Relaxed structures: Mg3Zn2

In Mg3Zn2, one Zn atom in 12 was replaced by Al, Cu or Cd. All runs used one cell of 30 atoms, in which the atoms and the lattice relaxed.

Mg3Zn2 (C2/m), relaxed in r2SCAN:
{"group": "C2/m", "cell": {"a": 8.949, "b": 5.518, "c": 4.444, "beta": 119.73}, "sites": [["Mg", "2a", 0, 0, 0], ["Mg", "4i", 0.1943, 0.5, 0.1939], ["Zn", "4h", 0, 0.2768, 0.5]]}

Mg3Zn2 (C2/m), relaxed in PBEsol:
{"group": "C2/m", "cell": {"a": 8.93, "b": 5.528, "c": 4.411, "beta": 119.54}, "sites": [["Mg", "2a", 0, 0, 0], ["Mg", "4i", 0.1951, 0.5, 0.195], ["Zn", "4h", 0, 0.2777, 0.5]]}

Mg3Zn2 (C2/m), relaxed in HSE06:
{"group": "C2/m", "cell": {"a": 9.05, "b": 5.562, "c": 4.516, "beta": 119.89}, "sites": [["Mg", "2a", 0, 0, 0], ["Mg", "4i", 0.1931, 0.5, 0.1924], ["Zn", "4h", 0, 0.2741, 0.5]]}

Mg3Zn2 (C2/m), relaxed in HISS:
{"group": "C2/m", "cell": {"a": 9.043, "b": 5.547, "c": 4.517, "beta": 119.9}, "sites": [["Mg", "2a", 0, 0, 0], ["Mg", "4i", 0.1928, 0.5, 0.1919], ["Zn", "4h", 0, 0.2741, 0.5]]}

Al substituting for Zn in Mg3Zn2 (C2/m), 1 in 12, relaxed in r2SCAN:
30
Lattice="8.9209 0 0.0068 4.4665 0 7.7898 -2.2332 -8.2989 -3.8949" pbc="T T T"
Mg 6.67 -8.289 -3.735
Mg 2.239 -5.564 -2.376
Mg 6.676 -5.471 -2.396
Mg 0.092 -8.298 -1.517
Zn 2.23 -7.065 0.002
Al 6.691 -7.112 0.005
Mg 0.036 -5.512 -0.029
Mg 4.424 -5.512 0.033
Zn 2.23 -3.955 0.002
Zn 6.691 -4.027 0.005
Zn 2.23 -1.5 0.002
Zn 6.691 -1.538 0.005
Mg 4.368 -8.298 1.521
Mg 8.879 -2.791 1.513
Mg 4.5 -2.736 1.51
Mg 2.222 -5.564 2.38
Mg 6.706 -5.471 2.406
Mg 6.605 -0.023 2.377
Mg 6.711 -8.289 3.745
Mg 2.251 -2.774 3.797
Zn 4.463 -6.784 3.897
Zn 8.924 -6.743 3.9
Zn 4.463 -4.313 3.897
Zn 8.924 -4.268 3.9
Zn 4.463 -1.253 3.897
Zn 8.924 -1.31 3.9
Mg 6.676 -2.774 3.996
Mg 11.242 -0.023 5.423
Mg 8.969 -2.791 6.287
Mg 4.427 -2.736 6.283

Al substituting for Zn in Mg3Zn2 (C2/m), 1 in 12, relaxed in PBEsol:
30
Lattice="8.8828 0 0.0062 4.4468 0 7.7771 -2.2234 -8.2952 -3.8886" pbc="T T T"
Mg 6.643 -8.284 -3.72
Mg 2.23 -5.563 -2.368
Mg 6.646 -5.464 -2.387
Zn 2.221 -7.062 0.002
Al 6.662 -7.118 0.005
Mg 0.034 -5.509 -0.03
Mg 4.408 -5.509 0.033
Zn 2.221 -3.954 0.002
Zn 6.662 -4.017 0.005
Zn 2.221 -1.503 0.002
Zn 6.662 -1.537 0.005
Mg 8.843 -2.791 1.514
Mg 4.478 -2.733 1.512
Mg 2.212 -5.563 2.371
Mg 6.678 -5.464 2.396
Mg 2.325 -0.002 2.367
Mg 6.569 -0.024 2.366
Mg 6.681 -8.284 3.729
Mg 2.242 -2.773 3.798
Zn 4.444 -6.777 3.89
Zn 8.885 -6.738 3.893
Zn 4.444 -4.312 3.89
Zn 8.885 -4.268 3.893
Zn 4.444 -1.25 3.89
Zn 8.885 -1.313 3.893
Mg 6.647 -2.773 3.982
Mg 6.563 -0.002 5.413
Mg 11.202 -0.024 5.42
Mg 8.928 -2.791 6.272
Mg 4.411 -2.733 6.268

Al substituting for Zn in Mg3Zn2 (C2/m), 1 in 12, relaxed in HSE06:
30
Lattice="9.0528 0 0.0122 4.5371 0 7.8665 -2.2686 -8.3609 -3.9332" pbc="T T T"
Mg 6.773 -8.353 -3.789
Mg 2.266 -5.609 -2.408
Mg 6.774 -5.522 -2.416
Mg 0.076 -8.355 -1.522
Zn 2.263 -7.094 0.003
Al 6.79 -7.148 0.009
Mg 0.022 -5.556 -0.023
Mg 4.504 -5.556 0.029
Zn 6.79 -4.053 0.009
Zn 2.263 -4.014 0.003
Zn 2.263 -1.509 0.003
Zn 6.79 -1.518 0.009
Mg 4.451 -8.355 1.528
Mg 4.568 -2.758 1.52
Mg 9.008 -2.809 1.525
Mg 2.26 -5.609 2.414
Mg 6.806 -5.522 2.434
Mg 6.725 -0.021 2.416
Mg 6.806 -8.353 3.808
Mg 2.285 -2.795 3.832
Zn 4.532 -6.847 3.936
Zn 9.058 -6.816 3.942
Zn 4.532 -4.329 3.936
Zn 9.058 -4.294 3.942
Zn 4.532 -1.268 3.936
Zn 9.058 -1.326 3.942
Mg 6.779 -2.795 4.04
Mg 11.391 -0.021 5.468
Mg 4.496 -2.758 6.352
Mg 9.108 -2.809 6.36

Al substituting for Zn in Mg3Zn2 (C2/m), 1 in 12, relaxed in HISS:
30
Lattice="9.0488 0 0.014 4.5367 0 7.8667 -2.2684 -8.3367 -3.9333" pbc="T T T"
Mg 6.767 -8.329 -3.791
Mg 2.263 -5.59 -2.411
Mg 6.771 -5.509 -2.416
Mg 0.074 -8.332 -1.518
Zn 2.262 -7.067 0.004
Al 6.787 -7.135 0.011
Mg 0.02 -5.541 -0.019
Mg 4.505 -5.541 0.026
Zn 2.262 -4.004 0.004
Zn 6.787 -4.039 0.011
Zn 2.262 -1.505 0.004
Zn 6.787 -1.512 0.011
Mg 4.45 -8.332 1.525
Mg 4.566 -2.752 1.521
Mg 9.006 -2.8 1.521
Mg 2.261 -5.59 2.418
Mg 6.802 -5.509 2.437
Mg 6.723 -0.019 2.419
Mg 6.806 -8.329 3.812
Mg 2.29 -2.787 3.836
Zn 4.531 -6.834 3.937
Zn 9.055 -6.79 3.944
Zn 4.531 -4.323 3.937
Zn 9.055 -4.275 3.944
Zn 4.531 -1.257 3.937
Zn 9.055 -1.333 3.944
Mg 6.771 -2.787 4.038
Mg 11.387 -0.019 5.468
Mg 4.495 -2.752 6.353
Mg 9.104 -2.8 6.366

Cu substituting for Zn in Mg3Zn2 (C2/m), 1 in 12, relaxed in r2SCAN:
30
Lattice="8.8422 0 -0.0052 4.4165 0 7.7822 -2.2083 -8.2453 -3.8911" pbc="T T T"
Mg 6.643 -5.578 -2.366
Mg 2.2 -5.457 -2.383
Mg -0.108 -8.226 -1.495
Mg 4.549 -8.213 -1.522
Zn 2.211 -7.033 -0.001
Cu 6.632 -6.932 -0.004
Mg 4.43 -5.52 -0.03
Mg 8.834 -5.52 0.022
Zn 2.211 -3.979 -0.001
Zn 6.632 -4.033 -0.004
Zn 6.632 -1.578 -0.004
Zn 2.211 -1.495 -0.001
Mg 4.437 -0.009 0.188
Mg 4.529 -8.226 1.492
Mg 8.714 -8.213 1.514
Mg 4.38 -2.789 1.516
Mg 8.878 -2.718 1.508
Mg 6.62 -5.578 2.358
Mg 2.221 -5.457 2.38
Mg 6.642 -2.74 3.797
Zn 4.419 -6.749 3.89
Zn 8.84 -6.714 3.887
Zn 4.419 -4.278 3.89
Zn 8.84 -4.266 3.887
Zn 4.419 -1.222 3.89
Zn 8.84 -1.144 3.887
Mg 11.037 -2.74 3.977
Mg 4.458 -2.789 6.263
Mg 8.802 -2.718 6.267
Mg 4.4 -0.009 7.592

Cu substituting for Zn in Mg3Zn2 (C2/m), 1 in 12, relaxed in PBEsol:
30
Lattice="8.8218 0 -0.0077 4.4041 0 7.7646 -2.2021 -8.2219 -3.8823" pbc="T T T"
Mg 6.631 -5.568 -2.36
Mg 2.195 -5.436 -2.373
Mg -0.12 -8.2 -1.494
Mg 4.553 -8.188 -1.525
Zn 2.205 -7.012 -0.002
Cu 6.616 -6.912 -0.006
Mg 4.419 -5.504 -0.036
Mg 8.814 -5.504 0.024
Zn 2.205 -3.965 -0.002
Zn 6.616 -4.023 -0.006
Zn 6.616 -1.573 -0.006
Zn 2.205 -1.487 -0.002
Mg 4.429 -0.01 0.211
Mg 4.531 -8.2 1.49
Mg 8.679 -8.188 1.514
Mg 4.369 -2.788 1.517
Mg 8.858 -2.707 1.505
Mg 6.602 -5.568 2.348
Mg 2.216 -5.436 2.37
Mg 6.624 -2.731 3.785
Zn 4.408 -6.735 3.88
Zn 8.818 -6.695 3.876
Zn 4.408 -4.27 3.88
Zn 8.818 -4.251 3.876
Zn 4.408 -1.217 3.88
Zn 8.818 -1.146 3.876
Mg 11.013 -2.731 3.968
Mg 4.446 -2.788 6.244
Mg 8.778 -2.707 6.248
Mg 4.386 -0.01 7.55

Cu substituting for Zn in Mg3Zn2 (C2/m), 1 in 12, relaxed in HSE06:
30
Lattice="8.972 0 -0.0088 4.4782 0 7.8522 -2.2391 -8.3231 -3.9261" pbc="T T T"
Mg 6.739 -5.642 -2.397
Mg 2.233 -5.497 -2.416
Mg -0.123 -8.307 -1.502
Mg 4.633 -8.287 -1.528
Zn 2.243 -7.089 -0.002
Cu 6.729 -6.985 -0.007
Mg 4.501 -5.572 -0.032
Mg 8.957 -5.572 0.019
Zn 6.729 -4.067 -0.007
Zn 2.243 -4.035 -0.002
Zn 6.729 -1.568 -0.007
Zn 2.243 -1.501 -0.002
Mg 4.495 -0.008 0.227
Mg 4.609 -8.307 1.498
Mg 8.825 -8.287 1.514
Mg 4.433 -2.822 1.518
Mg 9.015 -2.739 1.51
Mg 6.719 -5.642 2.384
Mg 2.253 -5.497 2.411
Mg 6.742 -2.766 3.808
Zn 4.482 -6.817 3.924
Zn 8.968 -6.802 3.919
Zn 4.482 -4.299 3.924
Zn 8.968 -4.303 3.919
Zn 4.482 -1.248 3.924
Zn 8.968 -1.172 3.919
Mg 11.194 -2.766 4.031
Mg 4.531 -2.822 6.33
Mg 8.921 -2.739 6.329
Mg 4.469 -0.008 7.621

Cu substituting for Zn in Mg3Zn2 (C2/m), 1 in 12, relaxed in HISS:
30
Lattice="8.9725 0 -0.0081 4.4791 0 7.8499 -2.2395 -8.2996 -3.925" pbc="T T T"
Mg 6.737 -5.617 -2.401
Mg 2.234 -5.487 -2.416
Mg -0.108 -8.287 -1.5
Mg 4.618 -8.269 -1.525
Zn 2.243 -7.076 -0.002
Cu 6.729 -6.958 -0.006
Mg 4.496 -5.554 -0.03
Mg 8.962 -5.554 0.018
Zn 6.729 -4.06 -0.006
Zn 2.243 -4.02 -0.002
Zn 6.729 -1.568 -0.006
Zn 2.243 -1.495 -0.002
Mg 4.495 -0.007 0.199
Mg 4.595 -8.287 1.496
Mg 8.84 -8.269 1.513
Mg 4.435 -2.808 1.513
Mg 9.014 -2.734 1.509
Mg 6.722 -5.617 2.389
Mg 2.253 -5.487 2.412
Mg 6.746 -2.76 3.814
Zn 4.483 -6.793 3.923
Zn 8.969 -6.785 3.919
Zn 4.483 -4.282 3.923
Zn 8.969 -4.294 3.919
Zn 4.483 -1.255 3.923
Zn 8.969 -1.162 3.919
Mg 11.192 -2.76 4.024
Mg 4.53 -2.808 6.333
Mg 8.924 -2.734 6.328
Mg 4.47 -0.007 7.647

Cd substituting for Zn in Mg3Zn2 (C2/m), 1 in 12, relaxed in r2SCAN:
30
Lattice="8.9397 0 -0.0123 4.459 0 7.7892 -2.2295 -8.3264 -3.8946" pbc="T T T"
Mg 6.683 -8.311 -3.698
Mg 2.259 -5.592 -2.379
Mg 6.693 -5.455 -2.426
Mg 0.052 -5.517 -0.052
Zn 2.235 -7.092 -0.003
Cd 6.705 -7.133 -0.009
Mg 4.418 -5.517 0.046
Zn 6.705 -4.029 -0.009
Zn 2.235 -3.945 -0.003
Zn 6.705 -1.551 -0.009
Zn 2.235 -1.489 -0.003
Mg 8.896 -2.809 1.484
Mg 4.516 -2.733 1.508
Mg 2.211 -5.592 2.372
Mg 6.717 -5.455 2.407
Mg 2.366 -0.017 2.37
Mg 6.566 -0.037 2.357
Mg 6.726 -8.311 3.68
Mg 2.268 -2.789 3.775
Zn 4.464 -6.819 3.892
Zn 8.934 -6.742 3.885
Zn 4.464 -4.349 3.892
Zn 8.934 -4.253 3.885
Zn 8.934 -1.384 3.885
Zn 4.464 -1.262 3.892
Mg 6.661 -2.789 4.008
Mg 6.563 -0.017 5.413
Mg 11.302 -0.037 5.414
Mg 8.973 -2.809 6.287
Mg 4.413 -2.733 6.276

Cd substituting for Zn in Mg3Zn2 (C2/m), 1 in 12, relaxed in PBEsol:
30
Lattice="8.882 0 -0.0108 4.4315 0 7.7841 -2.2158 -8.3323 -3.8921" pbc="T T T"
Mg 6.636 -8.316 -3.703
Mg 2.238 -5.592 -2.37
Mg 6.651 -5.464 -2.417
Zn 2.221 -7.102 -0.003
Cd 6.662 -7.139 -0.008
Mg 0.053 -5.52 -0.041
Mg 4.388 -5.52 0.035
Zn 6.662 -4.032 -0.008
Zn 2.221 -3.939 -0.003
Zn 6.662 -1.562 -0.008
Zn 2.221 -1.487 -0.003
Mg 8.841 -2.807 1.489
Mg 4.482 -2.74 1.515
Mg 6.53 -0.037 2.348
Mg 2.203 -5.592 2.365
Mg 6.672 -5.464 2.4
Mg 2.345 -0.018 2.366
Mg 6.687 -8.316 3.687
Mg 2.257 -2.792 3.785
Zn 4.436 -6.827 3.889
Zn 8.877 -6.737 3.884
Zn 4.436 -4.364 3.889
Zn 8.877 -4.258 3.884
Zn 8.877 -1.379 3.884
Zn 4.436 -1.254 3.889
Mg 6.616 -2.792 3.993
Mg 6.528 -0.018 5.413
Mg 11.225 -0.037 5.42
Mg 8.914 -2.807 6.278
Mg 4.39 -2.74 6.264

Cd substituting for Zn in Mg3Zn2 (C2/m), 1 in 12, relaxed in HSE06:
30
Lattice="9.0814 0 -0.0124 4.5297 0 7.8609 -2.2649 -8.3878 -3.9305" pbc="T T T"
Mg 6.791 -8.373 -3.708
Mg 6.793 -5.489 -2.455
Mg 2.303 -5.647 -2.41
Mg 0.047 -5.559 -0.07
Cd 6.811 -7.172 -0.009
Zn 2.27 -7.123 -0.003
Zn 6.811 -4.072 -0.009
Zn 2.27 -3.993 -0.003
Zn 2.27 -1.488 -0.003
Zn 6.811 -1.54 -0.009
Mg 4.494 -5.559 0.064
Mg 9.027 -2.839 1.488
Mg 4.6 -2.744 1.514
Mg 2.237 -5.647 2.404
Mg 6.829 -5.489 2.437
Mg 2.408 -0.011 2.403
Mg 6.667 -0.035 2.392
Mg 6.832 -8.373 3.689
Mg 2.302 -2.81 3.785
Zn 4.535 -6.886 3.927
Zn 9.076 -6.817 3.921
Zn 4.535 -4.368 3.927
Zn 9.076 -4.275 3.921
Zn 9.076 -1.395 3.921
Zn 4.535 -1.284 3.927
Mg 6.768 -2.81 4.07
Mg 6.662 -0.011 5.451
Mg 11.485 -0.035 5.451
Mg 4.47 -2.744 6.341
Mg 9.124 -2.839 6.354

Cd substituting for Zn in Mg3Zn2 (C2/m), 1 in 12, relaxed in HISS:
30
Lattice="9.08 0 -0.0119 4.5295 0 7.8581 -2.2647 -8.3669 -3.9291" pbc="T T T"
Mg 6.784 -8.353 -3.72
Mg 6.793 -5.48 -2.458
Mg 2.301 -5.629 -2.411
Mg 0.05 -5.545 -0.064
Cd 6.81 -7.154 -0.009
Zn 2.27 -7.106 -0.003
Zn 6.81 -4.068 -0.009
Zn 2.27 -3.978 -0.003
Zn 2.27 -1.478 -0.003
Zn 6.81 -1.544 -0.009
Mg 4.49 -5.545 0.058
Mg 9.03 -2.829 1.484
Mg 4.596 -2.74 1.512
Mg 2.239 -5.629 2.405
Mg 6.827 -5.48 2.44
Mg 2.404 -0.013 2.408
Mg 6.668 -0.034 2.391
Mg 6.836 -8.353 3.702
Mg 2.306 -2.803 3.796
Zn 4.535 -6.876 3.926
Zn 9.075 -6.789 3.92
Zn 4.535 -4.364 3.926
Zn 9.075 -4.255 3.92
Zn 9.075 -1.394 3.92
Zn 4.535 -1.279 3.926
Mg 6.764 -2.803 4.056
Mg 6.666 -0.013 5.445
Mg 11.481 -0.034 5.449
Mg 4.474 -2.74 6.34
Mg 9.119 -2.829 6.356
